Relaxed structures from a DFT study of F on Te's site in ZnTe (F-43m)

They can include metastable forms and reference structures, such as a clean host or a free molecule. Learned potentials proposed many of the starting structures, and made any amorphous part.

A periodic cell (FTe26Zn27, charge -1), relaxed in HSE06:
54
Lattice="9.1221 0 -9.1221 0 9.1221 -9.1221 9.1221 9.1221 0" pbc="T T T"
Te 13.61 13.649 -16.775
F 10.638 9.503 -16.728
Te 16.719 16.656 -16.719
Zn 6.182 9.185 -15.199
Zn 15.132 12.165 -15.24
Zn 12.24 15.251 -15.187
Te 7.808 10.773 -13.891
Te 13.575 10.574 -13.797
Te 10.629 7.535 -13.682
Te 16.704 13.599 -13.671
Te 10.65 13.756 -13.692
Te 13.751 16.792 -13.692
Zn 9.119 9.188 -12.258
Zn 6.106 6.094 -12.19
Zn 15.21 9.184 -12.166
Zn 6.132 12.069 -12.215
Zn 12.158 12.181 -12.237
Zn 9.157 3.048 -12.096
Zn 3.167 9.218 -12.13
Te 13.694 7.626 -10.652
Te 7.601 7.675 -10.714
Te 10.656 10.652 -10.677
Te 13.734 13.63 -10.692
Te 7.605 13.675 -10.681
Te 10.726 16.725 -10.683
Te 10.678 4.542 -10.574
Te 4.482 10.812 -10.566
Te 16.837 10.58 -10.537
Zn 9.098 6.143 -9.195
Zn 6.047 9.225 -9.244
Zn 12.211 15.163 -9.177
Zn 6.162 3.064 -9.108
Zn 12.166 9.152 -9.118
Zn 9.124 12.171 -9.144
Zn 0.162 8.98 -8.997
Zn 11.276 3.181 -8.249
Te 4.589 7.607 -7.692
Te 7.614 4.64 -7.601
Te 10.653 7.614 -7.61
Te 7.592 10.65 -7.625
Te 13.72 10.654 -7.612
Te 10.665 13.673 -7.626
Zn 9.547 3.091 -6.499
Zn 2.904 8.984 -6.247
Zn 3.064 3.052 -6.079
Zn 6.07 6.133 -6.088
Zn 9.145 9.165 -6.099
Zn 9.102 15.134 -6.065
Te 4.597 4.559 -4.565
Te 7.604 7.647 -4.565
Te 10.665 10.65 -4.55
Zn 3.065 6.053 -3.011
Zn 9.123 6.125 -3.036
Zn 6.052 6.045 -0.026

A periodic cell (FTe26Zn27, net moment 1 μB), relaxed in HSE06:
54
Lattice="9.1221 0 -9.1221 0 9.1221 -9.1221 9.1221 9.1221 0" pbc="T T T"
F 10.647 9.834 -16.738
Te 13.673 13.704 -16.708
Te 16.742 16.732 -16.695
Zn 11.989 9.128 -15.38
Zn 15.175 12.164 -15.195
Zn 18.226 15.181 -15.178
Te 13.597 10.595 -13.771
Te 10.617 7.616 -13.701
Te 7.667 10.699 -13.745
Te 16.712 13.65 -13.661
Te 10.661 13.706 -13.692
Te 13.706 16.759 -13.664
Zn 6.093 6.091 -12.154
Zn 12.167 6.117 -12.174
Zn 9.116 9.161 -12.174
Zn 15.205 9.17 -12.163
Zn 12.174 12.165 -12.194
Zn 9.122 3.034 -12.128
Te 7.593 7.638 -10.655
Te 10.643 10.663 -10.651
Te 13.71 13.649 -10.656
Te 7.594 13.697 -10.65
Te 10.634 4.582 -10.633
Te 13.681 7.63 -10.643
Te 16.818 10.591 -10.55
Te 4.5 10.696 -10.579
Te 10.674 16.728 -10.627
Zn 6.12 3.035 -9.123
Zn 9.114 6.128 -9.132
Zn 15.209 6.119 -9.133
Zn 6.074 9.159 -9.131
Zn 12.16 9.153 -9.118
Zn 9.121 12.187 -9.127
Zn 12.191 15.18 -9.143
Zn 12.05 3.068 -9.006
Zn 0.179 9.115 -8.947
Te 7.613 4.583 -7.611
Te 4.547 7.615 -7.629
Te 10.646 7.621 -7.6
Te 7.597 10.662 -7.604
Te 13.693 10.656 -7.6
Te 10.642 13.691 -7.605
Zn 9.242 3.072 -6.194
Zn 6.101 0.035 -6.067
Zn 3.042 3.06 -6.083
Zn 6.072 6.116 -6.078
Zn 12.183 6.131 -6.062
Zn 9.128 9.153 -6.085
Te 4.563 4.571 -4.56
Te 7.602 7.629 -4.565
Te 10.648 10.655 -4.554
Zn 3.057 0.033 -3.024
Zn 6.078 3.045 -3.044
Zn 9.11 6.119 -3.036

A periodic cell (FTe26Zn27, charge +1), relaxed in DD-RSH-CAM:
54
Lattice="9.1221 0 -9.1221 0 9.1221 -9.1221 9.1221 9.1221 0" pbc="T T T"
F 10.648 9.858 -16.732
Te 13.729 13.736 -16.665
Te 16.764 16.737 -16.676
Te 13.565 10.538 -13.807
Te 10.595 7.615 -13.726
Te 7.593 10.622 -13.674
Te 16.701 13.614 -13.659
Te 13.707 16.734 -13.661
Te 10.703 13.73 -13.639
Zn 12.163 6.154 -12.204
Zn 15.207 9.165 -12.168
Zn 12.195 12.093 -12.193
Zn 15.209 15.179 -12.16
Zn 9.142 9.13 -12.139
Te 10.588 4.609 -10.688
Te 7.585 7.609 -10.659
Te 13.711 13.609 -10.671
Te 13.688 7.627 -10.65
Te 4.566 10.618 -10.647
Te 10.641 10.655 -10.64
Te 7.602 13.702 -10.641
Te 10.691 16.73 -10.604
Te 16.842 10.542 -10.529
Zn 15.234 12.095 -9.152
Zn 12.2 15.132 -9.157
Zn 9.135 6.156 -9.112
Zn 15.245 6.154 -9.124
Zn 6.107 9.13 -9.099
Zn 12.174 9.152 -9.131
Zn 9.123 12.186 -9.122
Zn 0.213 9.104 -8.913
Te 7.561 4.606 -7.661
Te 4.523 7.61 -7.651
Te 10.645 7.646 -7.6
Te 7.606 10.657 -7.602
Te 13.68 10.658 -7.601
Te 10.643 13.684 -7.602
Zn 2.825 9.107 -6.303
Zn 3.045 3.066 -6.079
Zn 6.045 6.147 -6.083
Zn 12.159 6.16 -6.084
Zn 15.182 9.133 -6.101
Zn 9.116 9.154 -6.071
Zn 6.054 12.1 -6.051
Zn 9.091 15.137 -6.049
Zn 8.84 3.384 -5.795
Te 4.561 4.583 -4.562
Te 7.6 7.622 -4.56
Te 10.646 10.659 -4.564
Zn 12.141 9.13 -3.063
Zn 6.078 3.066 -3.037
Zn 9.122 6.146 -3.001
Zn 9.096 12.1 -3.012
Zn 3.328 3.385 -0.282

A periodic cell (FTe26Zn27, net moment 1 μB), relaxed in DD-RSH-CAM:
54
Lattice="9.1221 0 -9.1221 0 9.1221 -9.1221 9.1221 9.1221 0" pbc="T T T"
Zn 11.978 12.165 -18.055
Zn 9.32 9.134 -18.05
F 10.638 9.785 -16.735
Te 13.665 13.708 -16.71
Te 16.743 16.737 -16.694
Zn 11.957 9.145 -15.412
Zn 9.311 12.166 -15.386
Zn 15.165 12.158 -15.201
Zn 18.219 15.172 -15.176
Te 13.58 10.588 -13.789
Te 7.689 10.724 -13.768
Te 10.612 7.618 -13.705
Te 16.702 13.643 -13.66
Te 10.659 13.708 -13.7
Te 13.709 16.772 -13.66
Zn 6.084 6.089 -12.162
Zn 12.168 6.118 -12.173
Zn 9.109 9.165 -12.185
Zn 15.205 9.176 -12.163
Zn 6.082 12.155 -12.162
Zn 12.169 12.157 -12.202
Zn 9.125 3.038 -12.123
Te 7.581 7.648 -10.666
Te 10.639 10.661 -10.65
Te 13.709 13.643 -10.665
Te 10.632 4.588 -10.623
Te 13.684 7.633 -10.643
Te 4.476 10.724 -10.555
Te 7.597 13.696 -10.648
Te 10.674 16.736 -10.627
Te 16.828 10.592 -10.541
Zn 12.193 15.172 -9.15
Zn 6.124 3.036 -9.121
Zn 9.107 6.141 -9.139
Zn 15.214 6.117 -9.126
Zn 6.061 9.166 -9.138
Zn 12.162 9.157 -9.118
Zn 9.122 12.186 -9.124
Te 7.624 4.586 -7.613
Te 4.541 7.618 -7.633
Te 10.646 7.627 -7.602
Te 7.596 10.661 -7.607
Te 13.692 10.662 -7.596
Te 10.644 13.693 -7.603
Zn 6.107 0.045 -6.064
Zn 3.044 3.064 -6.079
Zn 6.074 6.118 -6.079
Zn 12.184 6.14 -6.062
Zn 9.129 9.156 -6.085
Te 4.568 4.574 -4.558
Te 7.603 7.633 -4.562
Te 10.649 10.66 -4.553
Zn 3.06 0.043 -3.016
Zn 9.119 6.116 -3.032

A periodic cell (FTe26Zn27, net moment 1 μB), relaxed in DD-RSH-CAM:
54
Lattice="9.1221 0 -9.1221 0 9.1221 -9.1221 9.1221 9.1221 0" pbc="T T T"
Zn 9.317 9.139 -18.053
Zn 11.983 12.152 -18.061
F 10.644 9.835 -16.74
Te 13.66 13.694 -16.714
Te 16.746 16.737 -16.699
Zn 11.969 9.154 -15.401
Zn 9.309 12.155 -15.382
Zn 6.107 9.161 -15.187
Zn 15.172 12.162 -15.197
Zn 18.225 15.181 -15.176
Te 13.589 10.589 -13.779
Te 7.69 10.716 -13.767
Te 10.623 7.621 -13.704
Te 16.711 13.649 -13.659
Te 10.655 13.697 -13.705
Te 13.71 16.764 -13.66
Zn 6.094 6.091 -12.153
Zn 12.165 6.114 -12.171
Zn 9.115 9.163 -12.181
Zn 15.206 9.182 -12.162
Zn 12.172 12.163 -12.197
Zn 9.125 3.034 -12.127
Zn 3.059 9.159 -12.141
Te 7.59 7.645 -10.658
Te 10.643 10.664 -10.65
Te 13.711 13.648 -10.657
Te 7.593 13.695 -10.652
Te 10.64 4.574 -10.62
Te 13.683 7.634 -10.645
Te 4.478 10.713 -10.555
Te 10.669 16.733 -10.624
Te 16.828 10.587 -10.541
Zn 6.121 3.034 -9.12
Zn 9.111 6.129 -9.135
Zn 15.206 6.117 -9.132
Zn 6.067 9.162 -9.132
Zn 12.16 9.152 -9.119
Zn 9.121 12.189 -9.127
Zn 12.193 15.179 -9.144
Te 7.626 4.574 -7.604
Te 4.544 7.62 -7.623
Te 10.647 7.62 -7.599
Te 7.597 10.663 -7.604
Te 13.693 10.656 -7.598
Te 10.642 13.695 -7.605
Zn 3.041 3.061 -6.083
Zn 6.075 6.113 -6.079
Zn 12.186 6.13 -6.06
Zn 9.128 9.151 -6.085
Te 4.564 4.569 -4.558
Te 7.601 7.634 -4.564
Te 10.649 10.656 -4.554
Zn 6.078 3.034 -3.045
Zn 9.11 6.116 -3.039

A periodic cell (FTe26Zn27, charge -1), relaxed in HSE06:
54
Lattice="9.1221 0 -9.1221 0 9.1221 -9.1221 9.1221 9.1221 0" pbc="T T T"
Te 13.611 13.666 -16.769
F 10.651 9.471 -16.741
Te 16.713 16.662 -16.709
Zn 6.176 9.189 -15.192
Zn 15.131 12.175 -15.241
Zn 12.233 15.259 -15.185
Te 7.801 10.781 -13.885
Te 13.577 10.574 -13.802
Te 10.622 7.541 -13.678
Te 16.702 13.607 -13.669
Te 10.643 13.746 -13.713
Te 13.74 16.799 -13.686
Zn 9.113 9.19 -12.257
Zn 6.106 6.102 -12.188
Zn 15.21 9.182 -12.164
Zn 6.118 12.079 -12.2
Zn 12.158 12.19 -12.246
Zn 9.158 3.058 -12.093
Zn 3.151 9.218 -12.119
Te 13.693 7.622 -10.654
Te 7.599 7.68 -10.704
Te 10.656 10.657 -10.686
Te 13.732 13.634 -10.693
Te 7.598 13.672 -10.681
Te 10.717 16.713 -10.686
Te 10.676 4.555 -10.573
Te 16.842 10.58 -10.536
Te 4.46 10.812 -10.541
Zn 9.1 6.147 -9.188
Zn 6.038 9.22 -9.229
Zn 12.214 15.166 -9.175
Zn 6.166 3.071 -9.112
Zn 12.17 9.16 -9.125
Zn 9.125 12.171 -9.148
Zn 0.169 8.978 -8.981
Zn 11.329 3.119 -8.295
Te 4.597 7.594 -7.68
Te 7.631 4.629 -7.6
Te 10.653 7.627 -7.612
Te 7.586 10.658 -7.626
Te 13.726 10.659 -7.615
Te 10.663 13.672 -7.625
Zn 9.569 3.064 -6.529
Zn 2.892 8.982 -6.256
Zn 3.066 3.051 -6.083
Zn 6.085 6.119 -6.08
Zn 9.145 9.174 -6.1
Zn 9.1 15.138 -6.062
Te 4.595 4.553 -4.558
Te 7.608 7.647 -4.569
Te 10.666 10.66 -4.544
Zn 3.062 6.055 -3.013
Zn 9.121 6.113 -3.049
Zn 6.054 6.05 -0.024

A periodic cell (FTe26Zn27, charge -1), relaxed in DD-RSH-CAM:
54
Lattice="9.1221 0 -9.1221 0 9.1221 -9.1221 9.1221 9.1221 0" pbc="T T T"
Te 13.598 13.65 -16.783
F 10.645 9.48 -16.736
Te 16.718 16.658 -16.72
Zn 9.568 12.132 -15.649
Zn 6.183 9.188 -15.203
Zn 15.128 12.165 -15.249
Zn 12.244 15.256 -15.179
Te 7.803 10.787 -13.885
Te 13.562 10.575 -13.808
Te 10.633 7.536 -13.682
Te 16.703 13.595 -13.671
Te 10.63 13.744 -13.724
Te 13.753 16.811 -13.677
Zn 9.124 9.189 -12.263
Zn 6.109 6.094 -12.191
Zn 15.209 9.21 -12.163
Zn 6.109 12.06 -12.192
Zn 12.148 12.192 -12.248
Zn 9.166 3.049 -12.092
Zn 3.161 9.235 -12.109
Te 13.698 7.634 -10.658
Te 7.589 7.692 -10.715
Te 10.658 10.655 -10.678
Te 13.735 13.63 -10.694
Te 7.605 13.677 -10.685
Te 10.722 16.732 -10.68
Te 10.686 4.541 -10.56
Te 16.849 10.583 -10.52
Te 4.419 10.853 -10.499
Zn 9.092 6.146 -9.197
Zn 6.028 9.237 -9.239
Zn 12.215 15.166 -9.177
Zn 6.169 3.075 -9.101
Zn 12.165 9.149 -9.12
Zn 9.126 12.173 -9.145
Zn 0.176 9.008 -8.971
Zn 11.347 3.042 -8.317
Te 4.59 7.614 -7.684
Te 7.643 4.628 -7.585
Te 10.655 7.606 -7.612
Te 7.596 10.65 -7.624
Te 13.72 10.658 -7.616
Te 10.666 13.679 -7.628
Zn 2.88 9.014 -6.264
Zn 3.063 3.053 -6.084
Zn 6.078 6.134 -6.087
Zn 9.148 9.157 -6.103
Zn 9.1 15.132 -6.063
Te 4.6 4.558 -4.565
Te 7.599 7.66 -4.561
Te 10.665 10.653 -4.554
Zn 3.066 6.048 -3.009
Zn 9.128 6.128 -3.043
Zn 6.05 6.043 -0.028
